Monoclinic SnCuSi2O6 from first principles

SnCuSi2O6 was built from SnZnSi2O6 (C2/c) by replacing Zn by Cu.

Method
VASP relaxed the cell in r2SCAN, with PBE PAW potentials (O, Si, Cu, Sn_d), a 520 eV cutoff, Gaussian smearing of 0.02 eV. A copy was also relaxed with PBEsol (VASP) and the machine-learned potential SevenNet-0.

Computing times, on virtual CPUs of a shared Intel Xeon server
Method | k-points | One run
r2SCAN (VASP) | 3×3×4 | 5.7 min on 12 CPUs
PBEsol (VASP) | 3×3×4 | 4 min on 4 CPUs
SCAN (VASP) | 3×3×4 | 10 min on 12 CPUs
SevenNet-0 | n/a | 1.1 s on 1 CPU
One run is the wall time to compute the 20-atom cell from scratch, at fixed geometry with those k-points, plus any analysis of its bands, orbitals and charges, which differs between methods.

Bulk SnCuSi2O6 was computed with parallel spins. At its relaxed geometry under PBEsol, one antiparallel start ends within 15 meV per magnetic atom, so the true order is left open.

Structure
{"space_group": "C2/c (No. 15)", "abc_angstrom": [11.056, 9.137, 5.421], "angles": [90, 111.08, 90], "sites": [["O", "8f", 0.2735, 0.0053, 0.0337], ["O", "8f", 0.0932, 0.305, 0.1154], ["O", "8f", 0.3546, 0.2976, 0.3424], ["Si", "8f", 0.2273, 0.4, 0.223], ["Cu", "4e", 0, 0.7233, 0.25], ["Sn", "4e", 0, 0.1356, 0.25]]}

Stability
At 0 K, SevenNet-0 finds no imaginary vibration in a supercell of 40 atoms.

Properties
Property | r2SCAN | PBEsol | SevenNet-0
Band gap (eV) | 0.50 | 0.07 | n/a
Formation energy (eV/atom) | −2.195 | −2.041 | −2.009
Spin moment per atom (μB) | 0.10 | 0.10 | n/a
Volume per atom (Å³) | 12.78 | 12.78 | 13.24
Bulk modulus (GPa) | n/a | n/a | 71

In r2SCAN the valence edge is mainly Sn s and O p; the conduction edge is mainly Cu d. SCAN in the program VASP disagrees on the band gap, giving 0.81 eV. Local-orbital PBEsol in the program CP2K disagrees on the band gap, giving 0.79 eV.